Relaxed structures: BaIr2P2

One point defect at a time was put into BaIr2P2: P vacancy; Ir-on-P antisite. The perfect cell has 25 atoms. Its lattice was held, and the atoms relaxed.

A neutral P vacancy in BaIr2P2 (I4/mmm), 25-atom cell, relaxed in PBEsol (Quantum ESPRESSO):
{"group": "I4", "cell": {"a": 8.805, "c": 12.549}, "sites": [["Ba", "2a", 0, 0, 0.4023], ["Ba", "8c", 0.1027, 0.3017, 0.8979], ["Ir", "4b", 0, 0.5, 0.1473], ["Ir", "8c", 0.0951, 0.7993, 0.6516], ["Ir", "8c", 0.1004, 0.8034, 0.1517], ["P", "2a", 0, 0, 0.7569], ["P", "8c", 0.0977, 0.299, 0.2479], ["P", "8c", 0.108, 0.3003, 0.5507]]}

A neutral Ir-on-P antisite in BaIr2P2 (I4/mmm), 25-atom cell, relaxed in PBEsol (Quantum ESPRESSO):
{"group": "I4", "cell": {"a": 8.805, "c": 12.549}, "sites": [["Ba", "2a", 0, 0, 0.3993], ["Ba", "8c", 0.1106, 0.3159, 0.9025], ["Ir", "2a", 0, 0, 0.9698], ["Ir", "4b", 0, 0.5, 0.1517], ["Ir", "8c", 0.0963, 0.8034, 0.6655], ["Ir", "8c", 0.099, 0.8049, 0.1392], ["P", "2a", 0, 0, 0.7884], ["P", "8c", 0.0955, 0.2896, 0.2454], ["P", "8c", 0.0993, 0.2927, 0.5572]]}
